Relaxed structures: BaSnO3

In BaSnO3, one Sn atom in 8 was replaced by Cr or Cd. All runs used one cell of 40 atoms, in which the atoms and the lattice relaxed.

Cr substituting for Sn in BaSnO3 (Pm-3m), 1 in 8, spin-polarized, relaxed in r2SCAN:
{"group": "Pm-3m", "cell": {"a": 8.214}, "sites": [["Ba", "8g", 0.2469, 0.2469, 0.2469], ["Cr", "1a", 0, 0, 0], ["O", "6e", 0, 0, 0.2411], ["O", "6f", 0.2492, 0.5, 0.5], ["O", "12h", 0, 0.249, 0.5], ["Sn", "1b", 0.5, 0.5, 0.5], ["Sn", "3c", 0, 0.5, 0.5], ["Sn", "3d", 0, 0, 0.5]]}

Cr substituting for Sn in BaSnO3 (Pm-3m), 1 in 8, spin-polarized, relaxed in PBEsol:
{"group": "Pm-3m", "cell": {"a": 8.189}, "sites": [["Ba", "8g", 0.2466, 0.2466, 0.2466], ["Cr", "1a", 0, 0, 0], ["O", "6e", 0, 0, 0.2398], ["O", "6f", 0.2492, 0.5, 0.5], ["O", "12h", 0, 0.2489, 0.5], ["Sn", "1b", 0.5, 0.5, 0.5], ["Sn", "3c", 0, 0.5, 0.5], ["Sn", "3d", 0, 0, 0.5]]}

Cd substituting for Sn in BaSnO3 (Pm-3m), 1 in 8, relaxed in r2SCAN:
{"group": "Pm-3m", "cell": {"a": 8.324}, "sites": [["Ba", "8g", 0.2474, 0.2474, 0.2474], ["Cd", "1a", 0, 0, 0], ["O", "6e", 0, 0, 0.2629], ["O", "6f", 0.2507, 0.5, 0.5], ["O", "12h", 0, 0.2526, 0.5], ["Sn", "1b", 0.5, 0.5, 0.5], ["Sn", "3c", 0, 0.5, 0.5], ["Sn", "3d", 0, 0, 0.5]]}

Cd substituting for Sn in BaSnO3 (Pm-3m), 1 in 8, relaxed in PBEsol:
{"group": "Pm-3m", "cell": {"a": 8.299}, "sites": [["Ba", "8g", 0.2471, 0.2471, 0.2471], ["Cd", "1a", 0, 0, 0], ["O", "6e", 0, 0, 0.2617], ["O", "6f", 0.2506, 0.5, 0.5], ["O", "12h", 0, 0.2524, 0.5], ["Sn", "1b", 0.5, 0.5, 0.5], ["Sn", "3c", 0, 0.5, 0.5], ["Sn", "3d", 0, 0, 0.5]]}

Cd substituting for Sn in BaSnO3 (Pm-3m), 1 in 8, relaxed in HSE06:
{"group": "Pm-3m", "cell": {"a": 8.302}, "sites": [["Ba", "8g", 0.2477, 0.2477, 0.2477], ["Cd", "1a", 0, 0, 0], ["O", "6e", 0, 0, 0.2625], ["O", "6f", 0.2506, 0.5, 0.5], ["O", "12h", 0, 0.2524, 0.5], ["Sn", "1b", 0.5, 0.5, 0.5], ["Sn", "3c", 0, 0.5, 0.5], ["Sn", "3d", 0, 0, 0.5]]}
